Relaxed structures: MnRhNiGa

One point defect at a time was put into MnRhNiGa: Mn vacancy; Ga-on-Ni antisite; Rh vacancy. The perfect cell has 32 atoms. Its lattice was held, and the atoms relaxed.

MnRhNiGa (F-43m), spin-polarized, relaxed in PBEsol:
{"group": "F-43m", "cell": {"a": 5.869}, "sites": [["Ga", "4b", 0, 0, 0.5], ["Mn", "4a", 0, 0, 0], ["Ni", "4d", 0.25, 0.25, 0.75], ["Rh", "4c", 0.25, 0.25, 0.25]]}

A neutral Mn vacancy in MnRhNiGa (F-43m), 32-atom cell, spin-polarized, relaxed in r2SCAN:
{"group": "F-43m", "cell": {"a": 11.844}, "sites": [["Ga", "4c", 0.25, 0.25, 0.25], ["Ga", "4d", 0.25, 0.25, 0.75], ["Ga", "24f", 0, 0, 0.2475], ["Mn", "4b", 0, 0, 0.5], ["Mn", "24g", 0.0005, 0.25, 0.75], ["Ni", "16e", 0.1244, 0.1244, 0.1244], ["Ni", "16e", 0.1244, 0.1244, 0.6244], ["Rh", "16e", 0.1231, 0.1231, 0.8769], ["Rh", "16e", 0.1247, 0.1247, 0.3753]]}

A neutral Mn vacancy in MnRhNiGa (F-43m), 32-atom cell, spin-polarized, relaxed in PBEsol:
{"group": "F-43m", "cell": {"a": 11.739}, "sites": [["Ga", "4c", 0.25, 0.25, 0.25], ["Ga", "4d", 0.25, 0.25, 0.75], ["Ga", "24f", 0, 0, 0.2478], ["Mn", "4b", 0, 0, 0.5], ["Mn", "24g", 0.0003, 0.25, 0.75], ["Ni", "16e", 0.1243, 0.1243, 0.6243], ["Ni", "16e", 0.1249, 0.1249, 0.1249], ["Rh", "16e", 0.1233, 0.1233, 0.8767], ["Rh", "16e", 0.1246, 0.1246, 0.3754]]}

A neutral Ga-on-Ni antisite in MnRhNiGa (F-43m), 32-atom cell, spin-polarized, relaxed in r2SCAN:
{"group": "F-43m", "cell": {"a": 11.844}, "sites": [["Ga", "4d", 0.25, 0.25, 0.75], ["Ga", "16e", 0.1213, 0.1213, 0.8787], ["Ga", "16e", 0.1258, 0.1258, 0.3742], ["Mn", "16e", 0.1235, 0.1235, 0.6235], ["Mn", "16e", 0.126, 0.126, 0.126], ["Ni", "4c", 0.25, 0.25, 0.25], ["Ni", "24f", 0, 0, 0.2501], ["Rh", "4a", 0, 0, 0], ["Rh", "4b", 0, 0, 0.5], ["Rh", "24g", 0.0014, 0.25, 0.75]]}

A neutral Ga-on-Ni antisite in MnRhNiGa (F-43m), 32-atom cell, spin-polarized, relaxed in PBEsol:
{"group": "F-43m", "cell": {"a": 11.739}, "sites": [["Ga", "4d", 0.25, 0.25, 0.75], ["Ga", "16e", 0.121, 0.121, 0.879], ["Ga", "16e", 0.1255, 0.1255, 0.3745], ["Mn", "16e", 0.1236, 0.1236, 0.6236], ["Mn", "16e", 0.1259, 0.1259, 0.1259], ["Ni", "4c", 0.25, 0.25, 0.25], ["Ni", "24f", 0, 0, 0.2504], ["Rh", "4a", 0, 0, 0], ["Rh", "4b", 0, 0, 0.5], ["Rh", "24g", 0.0015, 0.25, 0.75]]}

A neutral Rh vacancy in MnRhNiGa (F-43m), 32-atom cell, spin-polarized, relaxed in r2SCAN:
{"group": "F-43m", "cell": {"a": 11.844}, "sites": [["Ga", "16e", 0.1214, 0.1214, 0.8786], ["Ga", "16e", 0.1253, 0.1253, 0.3747], ["Mn", "16e", 0.1163, 0.1163, 0.1163], ["Mn", "16e", 0.1252, 0.1252, 0.6252], ["Ni", "4c", 0.25, 0.25, 0.25], ["Ni", "4d", 0.25, 0.25, 0.75], ["Ni", "24f", 0, 0, 0.2535], ["Rh", "4b", 0, 0, 0.5], ["Rh", "24g", 0.0007, 0.25, 0.25]]}

A neutral Rh vacancy in MnRhNiGa (F-43m), 32-atom cell, spin-polarized, relaxed in PBEsol:
{"group": "F-43m", "cell": {"a": 11.739}, "sites": [["Ga", "16e", 0.1193, 0.1193, 0.8807], ["Ga", "16e", 0.1254, 0.1254, 0.3746], ["Mn", "16e", 0.1175, 0.1175, 0.1175], ["Mn", "16e", 0.1253, 0.1253, 0.6253], ["Ni", "4c", 0.25, 0.25, 0.25], ["Ni", "4d", 0.25, 0.25, 0.75], ["Ni", "24f", 0, 0, 0.2534], ["Rh", "4b", 0, 0, 0.5], ["Rh", "24g", 0.0002, 0.25, 0.75]]}
